Relaxed structures: Y3PSb2

Superlattices of Y3PSb2 and Y3PAs2 were built with (100) interfaces. Each has n planes of Sb and then n of As, and n was varied. Indices refer to the conventional cell of the ordered crystal (I4/mmm). On the cubic axes of the simpler crystal in which P and Sb aren't told apart, (100) is of the type {110}. Each stands free: its atoms and lattice relaxed, so the two kinds of layer share one in-plane lattice. The two pure crystals are given unstrained, in the same structure.

Y3PSb2 (I4/mmm), relaxed in PBEsol (our DFT code):
{"group": "I4/mmm", "cell": {"a": 4.217, "c": 17.815}, "sites": [["P", "2b", 0, 0, 0.5], ["Sb", "4e", 0, 0, 0.1695], ["Y", "2a", 0, 0, 0], ["Y", "4e", 0, 0, 0.3441]]}

Y3PSb2 (I4/mmm), relaxed in HSE06 (our DFT code):
{"group": "I4/mmm", "cell": {"a": 4.269, "c": 18.018}, "sites": [["P", "2b", 0, 0, 0.5], ["Sb", "4e", 0, 0, 0.1687], ["Y", "2a", 0, 0, 0], ["Y", "4e", 0, 0, 0.3439]]}

Y3PSb2 (I4/mmm), relaxed in LDA (CP2K):
{"group": "I4/mmm", "cell": {"a": 4.174, "c": 17.646}, "sites": [["P", "2b", 0, 0, 0.5], ["Sb", "4e", 0, 0, 0.1692], ["Y", "2a", 0, 0, 0], ["Y", "4e", 0, 0, 0.344]]}

Y3PSbAs (P4/mmm), 1 + 1 superlattice, relaxed in PBEsol (our DFT code):
{"group": "P4/mmm", "cell": {"a": 4.13, "c": 17.469}, "sites": [["As", "2g", 0, 0, 0.1646], ["P", "1b", 0, 0, 0.5], ["P", "1c", 0.5, 0.5, 0], ["Sb", "2h", 0.5, 0.5, 0.3294], ["Y", "1a", 0, 0, 0], ["Y", "1d", 0.5, 0.5, 0.5], ["Y", "2g", 0, 0, 0.3355], ["Y", "2h", 0.5, 0.5, 0.1568]]}

Y3PSbAs (P4/mmm), 1 + 1 superlattice, relaxed in HSE06 (our DFT code):
{"group": "P4/mmm", "cell": {"a": 4.177, "c": 17.671}, "sites": [["As", "2g", 0, 0, 0.164], ["P", "1b", 0, 0, 0.5], ["P", "1c", 0.5, 0.5, 0], ["Sb", "2h", 0.5, 0.5, 0.3296], ["Y", "1a", 0, 0, 0], ["Y", "1d", 0.5, 0.5, 0.5], ["Y", "2g", 0, 0, 0.3354], ["Y", "2h", 0.5, 0.5, 0.1567]]}

Y3PSbAs (P4/mmm), 1 + 1 superlattice, relaxed in LDA (CP2K):
{"group": "P4/mmm", "cell": {"a": 4.087, "c": 17.298}, "sites": [["As", "2g", 0, 0, 0.1646], ["P", "1b", 0, 0, 0.5], ["P", "1c", 0.5, 0.5, 0], ["Sb", "2h", 0.5, 0.5, 0.3297], ["Y", "1a", 0, 0, 0], ["Y", "1d", 0.5, 0.5, 0.5], ["Y", "2g", 0, 0, 0.3353], ["Y", "2h", 0.5, 0.5, 0.157]]}

Y3PSbAs (Pmmn), 2 + 2 superlattice, relaxed in PBEsol (our DFT code):
{"group": "Pmmn", "origin": 2, "cell": {"a": 4.105, "b": 17.48, "c": 8.277}, "sites": [["As", "4e", 0.25, 0.0838, 0.1221], ["P", "2b", 0.25, 0.75, 0.1257], ["P", "2b", 0.25, 0.75, 0.6298], ["Sb", "4e", 0.25, 0.0804, 0.6228], ["Y", "2a", 0.25, 0.25, 0.1191], ["Y", "2a", 0.25, 0.25, 0.6247], ["Y", "4e", 0.25, 0.5871, 0.1142], ["Y", "4e", 0.25, 0.5925, 0.6409]]}

Y3PSbAs (Pmmn), 2 + 2 superlattice, relaxed in HSE06 (our DFT code):
{"group": "Pmmn", "origin": 2, "cell": {"a": 4.156, "b": 17.683, "c": 8.363}, "sites": [["As", "4e", 0.25, 0.0841, 0.1223], ["P", "2b", 0.25, 0.75, 0.1246], ["P", "2b", 0.25, 0.75, 0.6297], ["Sb", "4e", 0.25, 0.0808, 0.6236], ["Y", "2a", 0.25, 0.25, 0.1198], ["Y", "2a", 0.25, 0.25, 0.6255], ["Y", "4e", 0.25, 0.5874, 0.1142], ["Y", "4e", 0.25, 0.5923, 0.6399]]}

Y3PSbAs (Pmmn), 2 + 2 superlattice, relaxed in LDA (CP2K):
{"group": "Pmmn", "origin": 2, "cell": {"a": 4.063, "b": 17.304, "c": 8.194}, "sites": [["As", "4e", 0.25, 0.0838, 0.1222], ["P", "2b", 0.25, 0.75, 0.126], ["P", "2b", 0.25, 0.75, 0.6296], ["Sb", "4e", 0.25, 0.0806, 0.6228], ["Y", "2a", 0.25, 0.25, 0.1191], ["Y", "2a", 0.25, 0.25, 0.6246], ["Y", "4e", 0.25, 0.587, 0.1142], ["Y", "4e", 0.25, 0.5924, 0.641]]}

Y3PAs2 (I4/mmm), relaxed in PBEsol (our DFT code):
{"group": "I4/mmm", "cell": {"a": 4.032, "c": 17.096}, "sites": [["As", "4e", 0, 0, 0.167], ["P", "2b", 0, 0, 0.5], ["Y", "2a", 0, 0, 0], ["Y", "4e", 0, 0, 0.3358]]}

Y3PAs2 (I4/mmm), relaxed in HSE06 (our DFT code):
{"group": "I4/mmm", "cell": {"a": 4.078, "c": 17.292}, "sites": [["As", "4e", 0, 0, 0.1668], ["P", "2b", 0, 0, 0.5], ["Y", "2a", 0, 0, 0], ["Y", "4e", 0, 0, 0.3358]]}

Y3PAs2 (I4/mmm), relaxed in LDA (CP2K):
{"group": "I4/mmm", "cell": {"a": 3.992, "c": 16.932}, "sites": [["As", "4e", 0, 0, 0.1669], ["P", "2b", 0, 0, 0.5], ["Y", "2a", 0, 0, 0], ["Y", "4e", 0, 0, 0.3357]]}
